Crystal record: GePb6C (Pm)

GePb6C was built from GeSi6C (Pm; itself made from Si by substitution) by replacing Si by Pb.

Structure relaxed by PBEsol in the program VASP.

Computing times, on virtual CPUs of a shared server
Method | k-points | One run
PBEsol (VASP) | 5×9×5 | 3.4 min on 4 CPUs
SCAN (VASP) | 5×9×5 | 4.2 min on 12 CPUs
One run is the wall time to compute the 8-atom cell from scratch, at fixed geometry with those k-points, plus any analysis of its bands, orbitals and charges, which differs between methods.

An atom moved by 1.4 Å as the cell relaxed, so its bonds may not be those that it was built with. The cell's proportions changed by 67% as it relaxed. The density of states is a broadened average over interpolated bands, and can be 20% or more from the value at the Fermi level itself. The formation energy's elemental references include diamond-cubic C.

The crystal is monoclinic (Pm). Its primitive cell in JSON:
{"lattice_angstrom": [[0.0, 9.5024, 1.1708], [3.5439, 0.0, 0.0], [0.0, -1.2384, -6.7046]], "species": ["C", "Pb", "Pb", "Pb", "Pb", "Pb", "Pb", "Ge"], "fractional": [[0.486, 0.5, 0.6614], [0.7958, 0.5, 0.3357], [0.3437, 0.0, 0.0888], [0.0642, 0.0, 0.2475], [0.9319, 0.0, 0.7546], [0.6162, 0.0, 0.8567], [0.2433, 0.5, 0.6517], [0.519, 0.5, 0.4037]]}

Property | PBEsol
Formation energy (eV/atom) | 0.442
Volume per atom (Å³) | 27.58
Density of states at E_F (states/eV per atom) | 0.46

It has no band gap in PBEsol, and the states at the Fermi level are mainly Pb p. The machine-learned potential MACE-MPA-0 has no result, as it relaxes the crystal to another structure.

At 0 K, local-orbital LDA in the program CP2K finds almost no stiffness against one strain. In PBEsol it is unstable against its elements.